Relaxed structures: BaCu2GeS4

Biaxial strain was applied to BaCu2GeS4 in the (0001) plane. Positive strain is tensile. The atoms and the rest of the lattice relaxed, so that the only stress is the imposed one.

BaCu2GeS4 (P3121), -0.8% biaxial strain in the (0001) plane, relaxed in r2SCAN:
{"group": "P3_121", "cell": {"a": 6.177, "c": 15.556}, "sites": [["Ba", "3a", 0, 0.4343, "2/3"], ["Cu", "6c", 0.0703, 0.4209, 0.4221], ["Ge", "3b", 0, 0.2879, "1/6"], ["S", "6c", 0.0427, 0.5274, 0.0529], ["S", "6c", 0.097, 0.7642, 0.4977]]}

BaCu2GeS4 (P3121), -0.8% biaxial strain in the (0001) plane, relaxed in PBEsol:
{"group": "P3_121", "cell": {"a": 6.115, "c": 15.378}, "sites": [["Ba", "3a", 0, 0.4381, "2/3"], ["Cu", "6c", 0.0693, 0.4241, 0.4217], ["Ge", "3b", 0, 0.2892, "1/6"], ["S", "6c", 0.0426, 0.5327, 0.0515], ["S", "6c", 0.1014, 0.7656, 0.4979]]}

BaCu2GeS4 (P3121), +0.8% biaxial strain in the (0001) plane, relaxed in r2SCAN:
{"group": "P3_121", "cell": {"a": 6.276, "c": 15.368}, "sites": [["Ba", "3a", 0, 0.4306, "2/3"], ["Cu", "6c", 0.067, 0.4228, 0.4222], ["Ge", "3b", 0, 0.2894, "1/6"], ["S", "6c", 0.0487, 0.5328, 0.0527], ["S", "6c", 0.092, 0.7625, 0.4981]]}

BaCu2GeS4 (P3121), +0.8% biaxial strain in the (0001) plane, relaxed in PBEsol:
{"group": "P3_121", "cell": {"a": 6.214, "c": 15.187}, "sites": [["Ba", "3a", 0, 0.4337, "2/3"], ["Cu", "6c", 0.0661, 0.4257, 0.4221], ["Ge", "3b", 0, 0.2907, "1/6"], ["S", "6c", 0.0493, 0.5385, 0.0514], ["S", "6c", 0.0964, 0.7638, 0.4985]]}

BaCu2GeS4 (P3121), +1.6% biaxial strain in the (0001) plane, relaxed in r2SCAN:
{"group": "P3_121", "cell": {"a": 6.326, "c": 15.281}, "sites": [["Ba", "3a", 0, 0.429, "2/3"], ["Cu", "6c", 0.0656, 0.424, 0.4223], ["Ge", "3b", 0, 0.29, "1/6"], ["S", "6c", 0.0515, 0.535, 0.0526], ["S", "6c", 0.0897, 0.7617, 0.4983]]}

BaCu2GeS4 (P3121), +1.6% biaxial strain in the (0001) plane, relaxed in PBEsol:
{"group": "P3_121", "cell": {"a": 6.263, "c": 15.097}, "sites": [["Ba", "3a", 0, 0.4315, "2/3"], ["Cu", "6c", 0.0647, 0.4268, 0.4223], ["Ge", "3b", 0, 0.2912, "1/6"], ["S", "6c", 0.0526, 0.541, 0.0513], ["S", "6c", 0.0942, 0.7631, 0.4988]]}

BaCu2GeS4 (P3121), +1.6% biaxial strain in the (0001) plane, other dimensions held, relaxed in r2SCAN:
{"group": "P3_121", "cell": {"a": 6.326, "c": 15.462}, "sites": [["Ba", "3a", 0, 0.4299, "2/3"], ["Cu", "6c", 0.067, 0.4254, 0.4221], ["Ge", "3b", 0, 0.2893, "1/6"], ["S", "6c", 0.0505, 0.5325, 0.053], ["S", "6c", 0.0907, 0.7619, 0.4982]]}

BaCu2GeS4 (P3121), +1.6% biaxial strain in the (0001) plane, other dimensions held, relaxed in PBEsol:
{"group": "P3_121", "cell": {"a": 6.263, "c": 15.28}, "sites": [["Ba", "3a", 0, 0.4322, "2/3"], ["Cu", "6c", 0.0658, 0.4281, 0.422], ["Ge", "3b", 0, 0.2905, "1/6"], ["S", "6c", 0.0517, 0.5386, 0.0516], ["S", "6c", 0.0953, 0.7631, 0.4988]]}
